Monoclinic La2Co2O5 from first principles

This crystal was built from La2Ni2O5 (C2/c) by replacing Ni by Co.

How was it computed?
Structure relaxed by HSE06 in a DFT program. Relaxed separately: r2SCAN.

Computing times, on virtual CPUs of a shared AMD EPYC server
Method | k-points | One run
HSE06 | 6×6×4 | 2 min on 16 CPUs
r2SCAN | 6×6×4 | 2.2 min on 2 CPUs
r2SCAN (second run) | 6×6×4 | 97 s on 2 CPUs
HISS | 3×3×2 | 2.6 min on 2 CPUs
One run is the wall time to compute the 18-atom cell from scratch, at fixed geometry with those k-points, plus any analysis of its bands, orbitals and charges, which differs between methods. Semilocal runs correct the energies, forces and stresses of HISS for a coarse k-mesh, and a single run's time leaves them out.

Bulk La2Co2O5 was computed with parallel spins. At its relaxed geometry under PBEsol, the lower of two antiparallel starts ends about 45 meV per magnetic atom higher, and no other order was tried. That test may not hold for HSE06, which finds much larger moments.

What does the calculation predict?
Property | HSE06 | r2SCAN
Band gap (eV) | 2.62 | 0.61
Formation energy (eV/atom) | −2.546 | −2.521
Spin moment per atom (μB) | 0.44 | 0.44
Volume per atom (Å³) | 13.02 | 12.85

PBEsol+DMFT in the program w2dynamics has no result, as its moments came out too far above those with which the cell was relaxed.

What has been measured?
A sample of this composition has been made, with a cell that fits Pnma (quoted by Meng et al., 2021).

What is known of its stability?
At 0 K, the machine-learned potential MACE-MPA-0 finds it unstable, with imaginary vibration in a supercell of 72 atoms (down to 43i cm⁻¹).

Where are the atoms?
The crystal is monoclinic (C2/c). Its primitive cell in extended XYZ format, in Å:
18
Lattice="3.9653 -3.9669 0.01 3.9653 3.9669 0.01 -0.7809 0 7.4471" pbc="T T T"
O 3.38 0.458 5.595
O 3.77 -0.458 1.872
O 3.528 -2.175 7.142
O 3.622 2.175 0.325
O 3.232 -2.175 4.048
O 3.918 2.175 3.419
O 1.463 0.364 3.469
O 5.686 -0.364 3.998
O 6.077 0.364 0.275
O 1.073 -0.364 7.192
Co -0.39 0 3.724
Co 0 0 0
Co 3.575 0 3.734
Co 3.965 0 0.01
La 1.378 1.813 5.572
La 5.772 -1.813 1.895
La 5.381 1.813 5.618
La 1.768 -1.813 1.849